Relaxed structures: Hf4CN

In Hf4CN, one Hf atom in 16 (next to 2 C and 1 N) was replaced by Ta or W. All runs used one cell of 24 atoms, in which the atoms and the lattice relaxed.

Ta substituting for Hf (next to 2 C and 1 N) in Hf4CN (Cmmm), 1 in 16, relaxed in r2SCAN (VASP):
{"group": "Imm2", "cell": {"a": 7.564, "b": 13.113, "c": 7.533}, "sites": [["C", "4d", 0, 0.1253, 0.0001], ["C", "4d", 0, 0.3773, 0.9967], ["Hf", "2a", 0, 0, 0.2043], ["Hf", "2a", 0, 0, 0.7954], ["Hf", "2b", 0, 0.5, 0.2064], ["Hf", "4d", 0, 0.2505, 0.7948], ["Hf", "4d", 0, 0.2523, 0.2031], ["Hf", "8e", 0.2031, 0.3751, 0.5035], ["Hf", "8e", 0.2033, 0.1246, 0.4972], ["N", "2a", 0, 0, 0.4996], ["N", "2b", 0, 0.5, 0.5051], ["N", "4d", 0, 0.2502, 0.499], ["Ta", "2b", 0, 0.5, 0.7991]]}

Ta substituting for Hf (next to 2 C and 1 N) in Hf4CN (Cmmm), 1 in 16, relaxed in PBEsol (VASP):
{"group": "Imm2", "cell": {"a": 7.526, "b": 13.035, "c": 7.497}, "sites": [["C", "4d", 0, 0.1254, 0.0002], ["C", "4d", 0, 0.3774, 0.9964], ["Hf", "2a", 0, 0, 0.2046], ["Hf", "2a", 0, 0, 0.7952], ["Hf", "2b", 0, 0.5, 0.2069], ["Hf", "4d", 0, 0.2504, 0.7945], ["Hf", "4d", 0, 0.2525, 0.2033], ["Hf", "8e", 0.2029, 0.3751, 0.5039], ["Hf", "8e", 0.2031, 0.1245, 0.4968], ["N", "2a", 0, 0, 0.4997], ["N", "2b", 0, 0.5, 0.5056], ["N", "4d", 0, 0.2501, 0.4989], ["Ta", "2b", 0, 0.5, 0.7988]]}

W substituting for Hf (next to 2 C and 1 N) in Hf4CN (Cmmm), 1 in 16, relaxed in r2SCAN (VASP):
{"group": "Imm2", "cell": {"a": 7.564, "b": 13.072, "c": 7.497}, "sites": [["C", "4d", 0, 0.1256, 0.9998], ["C", "4d", 0, 0.3787, 0.9952], ["Hf", "2a", 0, 0, 0.2036], ["Hf", "2a", 0, 0, 0.7947], ["Hf", "2b", 0, 0.5, 0.2072], ["Hf", "4d", 0, 0.2501, 0.7945], ["Hf", "4d", 0, 0.2537, 0.2024], ["Hf", "8e", 0.2032, 0.3755, 0.5068], ["Hf", "8e", 0.2039, 0.1243, 0.4945], ["N", "2a", 0, 0, 0.4985], ["N", "2b", 0, 0.5, 0.5089], ["N", "4d", 0, 0.2504, 0.4985], ["W", "2b", 0, 0.5, 0.8011]]}

W substituting for Hf (next to 2 C and 1 N) in Hf4CN (Cmmm), 1 in 16, relaxed in PBEsol (VASP):
{"group": "Imm2", "cell": {"a": 7.526, "b": 12.993, "c": 7.461}, "sites": [["C", "4d", 0, 0.1256, 0], ["C", "4d", 0, 0.3789, 0.9946], ["Hf", "2a", 0, 0, 0.204], ["Hf", "2a", 0, 0, 0.7946], ["Hf", "2b", 0, 0.5, 0.2079], ["Hf", "4d", 0, 0.2501, 0.7942], ["Hf", "4d", 0, 0.2541, 0.2024], ["Hf", "8e", 0.2031, 0.3754, 0.507], ["Hf", "8e", 0.2036, 0.1243, 0.4944], ["N", "2a", 0, 0, 0.4986], ["N", "2b", 0, 0.5, 0.5097], ["N", "4d", 0, 0.2502, 0.4983], ["W", "2b", 0, 0.5, 0.8008]]}
